Tetragonal Sn2HfPbO6 from first principles

This crystal was built from Sn2TiPbO6 (P4mm; itself made from PbTiO3 by substitution) by replacing Ti by Hf.

We optimised the atoms and lattice with plane-wave r2SCAN in VASP, keeping the symmetry. We then ran G0W0@r2SCAN (VASP) on the result. For comparison we relaxed it with PBEsol (VASP).

Computing times, on virtual CPUs of a shared Intel Xeon server
Method | k-points | One run
r2SCAN (VASP) | 8×8×4 | not given
r2SCAN (GPAW) | 8×8×4 | 5.4 min on 8 CPUs
PBEsol (VASP) | 8×8×4 | not given
mBJ (VASP) | 8×8×4 | not given
TASK (VASP) | 8×8×4 | not given
HSE06 (VASP) | 8×8×4 | not given
RS-DDH (VASP) | 5×5×2 | not given
G0W0@r2SCAN (VASP) | 5×5×2 | not given
QSGW (VASP) | 3×3×1 | not given
G0W0+BSE (VASP) | 9×9×4 | not given
One run is the wall time to compute the 10-atom cell from scratch, at fixed geometry with those k-points, plus any analysis of its bands, orbitals and charges, which differs between methods. HSE06 (VASP) takes its exact exchange from every second k-point along each axis. One run of RS-DDH (VASP) leaves out the run for its permittivity. The time of a method with +BSE in its name includes its semilocal bands and screening, but not the run whose gap it borrows.

A machine-learned potential finds that this structure, once disturbed, distorts and gains at least 28 meV per atom. The G0W0@r2SCAN k-mesh misses a band edge, which was reached by a step of 0.20 eV along the r2SCAN bands. Spin-orbit coupling is left out of the properties listed below, though the crystal holds Pb.

Property | Method and value
Band gap (eV) | r2SCAN gives 2.21, G0W0@r2SCAN gives 2.82, PBEsol gives 1.82
Formation energy (eV/atom) | r2SCAN gives −2.163, PBEsol gives −2.043
Volume per atom (Å³) | r2SCAN gives 13.92, PBEsol gives 13.83
Harmonic-mean electron mass (m_e) | r2SCAN gives 0.345

In r2SCAN the gap is indirect; the valence edge is mainly O p and Sn s. QSGW tends to overestimate gaps. The self-consistent QSGW in the program VASP gives a band gap of 3.69 eV. Excitons were added by the Bethe-Salpeter equation (G0W0+BSE, in VASP), on r2SCAN bands moved rigidly to the gap of G0W0@r2SCAN. The equation's k-mesh and limited bands can put its refractive index 5% off, or 10% near the absorption edge. Too narrow a borrowed gap puts the excitons too low by as much, and an index too high. In G0W0+BSE, the mean refractive index at 589 nm is 2.52.

At 0 K, the machine-learned potential MACE-MPA-0 finds it unstable, with imaginary vibration at the zone centre (down to 116i cm⁻¹).

data_Sn2HfPbO6
_symmetry_space_group_name_H-M 'P4mm'
_symmetry_Int_Tables_number 99
_cell_length_a 4.103
_cell_length_b 4.103
_cell_length_c 8.268
_cell_angle_alpha 90
_cell_angle_beta 90
_cell_angle_gamma 90
loop_
_atom_site_label
_atom_site_fract_x
_atom_site_fract_y
_atom_site_fract_z
O1 0 0.5 0.2747
O2 0.5 0.5 0.0031
O3 0 0.5 0.7778
O4 0.5 0.5 0.5029
Hf1 0.5 0.5 0.2428
Sn1 0.5 0.5 0.7435
Sn2 0 0 0.4483
Pb1 0 0 0.9545